Relaxed structures: W3Ag

In W3Ag, every Ag atom was replaced by Nb or Mo. Each began in the structure of W3Ag, and the atoms and the lattice relaxed within its symmetry.

W3Nb (Pm-3m), unstable to distortion according to a learned potential, relaxed in r2SCAN:
{"group": "Pm-3m", "cell": {"a": 4.064}, "sites": [["Nb", "1a", 0, 0, 0], ["W", "3c", 0, 0.5, 0.5]]}

W3Mo (Pm-3m), unstable to distortion according to a learned potential, relaxed in r2SCAN:
{"group": "Pm-3m", "cell": {"a": 4.01}, "sites": [["Mo", "1a", 0, 0, 0], ["W", "3c", 0, 0.5, 0.5]]}
